Trigonal Cd2InBiO6 from first principles

Cd2InBiO6 was built from Mg2GaBiO6 (R3) by replacing Mg by Cd, then replacing Ga by In.

HSE06: hybrid DFT (VASP), gave the structure
G0W0@r2SCAN: many-body GW (VASP), at the HSE06 geometry
r2SCAN: meta-GGA DFT (VASP), relaxed for itself

Computing times, on virtual CPUs of a shared Intel Xeon server
Method | k-points | One run
HSE06 (VASP) | 3×3×3 | not given
r2SCAN (VASP) | 5×5×5 | not given
SCAN (GPAW) | 5×5×5 | 7 min on 2 CPUs
rMGGAC (VASP) | 5×5×5 | not given
r2SCAN0 (VASP) | 3×3×3 | not given
G0W0@r2SCAN (VASP) | 3×3×3 | not given
QSGW (VASP) | 2×2×2 | not given
One run is the wall time to compute the 10-atom cell from scratch, at fixed geometry with those k-points, plus any analysis of its bands, orbitals and charges, which differs between methods. Semilocal runs correct the energies, forces and stresses of HSE06 (VASP) for a coarse k-mesh, and a single run's time leaves them out.

The G0W0@r2SCAN gap is rough, as its basis and k-mesh aren't fully converged. Spin-orbit coupling is left out of the properties listed below, though the crystal holds Bi. The HSE06 k-mesh is coarse, which can put its gap about 0.05 eV off.

data_Cd2InBiO6
_symmetry_space_group_name_H-M 'R3'
_symmetry_Int_Tables_number 146
_cell_length_a 5.63
_cell_length_b 5.63
_cell_length_c 14.517
_cell_angle_alpha 90
_cell_angle_beta 90
_cell_angle_gamma 120
loop_
_atom_site_label
_atom_site_fract_x
_atom_site_fract_y
_atom_site_fract_z
O1 0.2731 0.3063 0.0971
O2 0.0116 0.3883 0.2658
Cd1 0 0 0.2252
Cd2 0 0 0.7237
In1 0 0 0.4998
Bi1 0 0 0.0037

Property | Method and value
Band gap (eV) | HSE06 gives 1.41, G0W0@r2SCAN gives 1.18, r2SCAN gives 0.40
Formation energy (eV/atom) | HSE06 gives −1.142, r2SCAN gives −1.334
Volume per atom (Å³) | HSE06 gives 13.28, r2SCAN gives 13.40
Harmonic-mean electron mass (m_e) | r2SCAN gives 0.144

In HSE06 the valence edge is mainly O p; the conduction edge is mainly O s, Bi s and O p. QSGW tends to overestimate gaps. The self-consistent QSGW in the program VASP gives a band gap of 2.03 eV. r2SCAN0 typically makes a semiconductor's gap 0.7 eV too wide. The hybrid r2SCAN0 in the program VASP disagrees on the band gap, giving 2.43 eV. All-electron PBEsol in the program FLEUR disagrees on the band gap, giving 0.00 eV.

At 0 K, the machine-learned potential SevenNet-0 finds no imaginary vibration in a supercell of 80 atoms.